Relaxed structures: CuZr2Sb3

One point defect at a time was put into CuZr2Sb3: Cu vacancy; Sb vacancy (8-fold site). The perfect cell has 24 atoms. Its lattice was held, and the atoms relaxed.

A neutral Cu vacancy in CuZr2Sb3 (P-4m2), 24-atom cell, relaxed in PBEsol (VASP):
{"group": "I-4m2", "cell": {"a": 7.757, "c": 17.103}, "sites": [["Cu", "2a", 0, 0, 0], ["Cu", "4f", 0, 0.5, 0.0006], ["Sb", "8g", 0.2464, 0.2464, 0], ["Sb", "8i", 0, 0.2467, 0.6888], ["Sb", "8i", 0, 0.2493, 0.1907], ["Zr", "8i", 0, 0.2521, 0.8675], ["Zr", "8i", 0, 0.2537, 0.3704]]}
